Orthorhombic MnFe2Pd3Ni6 from first principles

MnFe2Pd3Ni6 was derived from MnFe2Pt3Ni6 (Pmm2; itself made from Ni3Fe by substitution) by replacing Pt by Pd.

How was it computed?
The geometry is from PBEsol (420 eV cutoff) under symmetry constraints. Values from the machine-learned potential PET-OMat-S and r2SCAN follow a separate relaxation.

Computing times, on virtual CPUs of a shared Intel Xeon (Granite Rapids) server
Method | k-points | One run
PBEsol | 8×8×3 | 1.8 min on 12 CPUs
r2SCAN | 8×8×3 | 96 s on 12 CPUs
PET-OMat-S | n/a | under 1 s on 1 CPU
One run is the wall time to compute the 12-atom cell from scratch, at fixed geometry with those k-points, plus any analysis of its bands, orbitals and charges, which differs between methods.

The density of states is a broadened average over interpolated bands, and can be 20% or more from the value at the Fermi level itself. The formation energy's elemental references include antiferromagnetic fcc Mn. Bulk MnFe2Pd3Ni6 was computed with parallel spins. At its relaxed geometry under PBEsol, the lower of two antiparallel starts ends about 25 meV per magnetic atom higher, and no other order was tried.

Where are the atoms?
The crystal is orthorhombic (Pmm2). Its primitive cell in POSCAR format:
MnFe2Pd3Ni6
1.0
0 0 3.6241
0 3.6115 0
-10.9077 0 0
Mn Fe Ni Pd
1 2 6 3
Direct
0 0 0.3334
0 0 0.9998
0 0 0.6668
0 0.5 0.8336
0.5 0.5 0.9988
0 0.5 0.5045
0.5 0.5 0.668
0.5 0 0.162
0.5 0.5 0.3331
0.5 0 0.8333
0.5 0 0.5024
0 0.5 0.1643

What is known of its stability?
At 0 K, PET-OMat-S finds no imaginary vibration in a supercell of 48 atoms.

What does the calculation predict?
Property | PBEsol | PET-OMat-S | r2SCAN
Formation energy (eV/atom) | −0.063 | −0.087 | −0.150
Spin moment per atom (μB) | 1.21 | n/a | 1.30
Volume per atom (Å³) | 11.90 | 12.39 | 12.21
Bulk modulus (GPa) | n/a | 164 | n/a
Density of states within 0.4 eV of E_F (states/eV per atom) | 0.80 | n/a | 0.56

It has no band gap in PBEsol, and the states at the Fermi level are mainly Ni d.